Relaxed structures: IrRhPd

Films of IrRhPd with (10-10) faces were cut to different thicknesses. Each has the bulk's composition, and bare surfaces. The in-plane lattice was held at the bulk's, and all atoms relaxed.

The (10-10) surface of IrRhPd (P-3m1), 4.7 Å film, relaxed in r2SCAN:
12
Lattice="2.7174 0 0 0 13.37 0 0 0 16.9046" pbc="T T F"
Pd 0 7.697 6.454
Rh 1.359 9.892 7.05
Ir 0 1.054 7.17
Ir 0 12.001 7.549
Rh 1.359 3.252 7.572
Pd 0 5.556 8.001
Pd 1.359 7.814 8.904
Rh 0 10.118 9.333
Ir 1.359 1.369 9.356
Ir 1.359 12.316 9.735
Rh 0 3.478 9.855
Pd 1.359 5.673 10.45

The (10-10) surface of IrRhPd (P-3m1), 4.7 Å film, relaxed in PBEsol:
12
Lattice="2.7052 0 0 0 13.2742 0 0 0 16.9046" pbc="T T F"
Pd 0 7.629 6.464
Rh 1.353 9.804 7.064
Ir 0 1.051 7.171
Ir 0 11.913 7.545
Rh 1.353 3.236 7.576
Pd 0 5.52 8.019
Pd 1.353 7.755 8.886
Rh 0 10.038 9.329
Ir 1.353 1.361 9.36
Ir 1.353 12.223 9.734
Rh 0 3.47 9.84
Pd 1.353 5.646 10.44

The (10-10) surface of IrRhPd (P-3m1), 7.0 Å film, relaxed in r2SCAN:
18
Lattice="2.7174 0 0 0 13.37 0 0 0 19.2474" pbc="T T F"
Pd 0 7.973 6.541
Ir 0 1.166 6.726
Rh 1.359 3.297 7.332
Rh 1.359 10.143 7.393
Pd 0 5.574 7.841
Ir 0 12.256 8.015
Ir 1.359 1.109 8.927
Pd 1.359 7.806 8.915
Rh 0 3.338 9.62
Rh 0 10.032 9.627
Pd 1.359 5.564 10.332
Ir 1.359 12.261 10.32
Ir 0 1.114 11.233
Pd 0 7.796 11.407
Rh 1.359 3.227 11.855
Rh 1.359 10.073 11.915
Ir 0 12.204 12.522
Pd 0 5.397 12.707

The (10-10) surface of IrRhPd (P-3m1), 7.0 Å film, relaxed in PBEsol:
18
Lattice="2.7052 0 0 0 13.2742 0 0 0 19.2474" pbc="T T F"
Pd 0 7.899 6.565
Ir 0 1.155 6.72
Rh 1.353 3.274 7.34
Rh 1.353 10.053 7.398
Pd 0 5.532 7.869
Ir 0 12.166 8.023
Ir 1.353 1.105 8.926
Pd 1.353 7.75 8.914
Rh 0 3.315 9.615
Rh 0 9.959 9.633
Pd 1.353 5.524 10.334
Ir 1.353 12.169 10.322
Ir 0 1.109 11.225
Pd 0 7.743 11.378
Rh 1.353 3.221 11.85
Rh 1.353 10 11.908
Ir 0 12.12 12.527
Pd 0 5.375 12.682
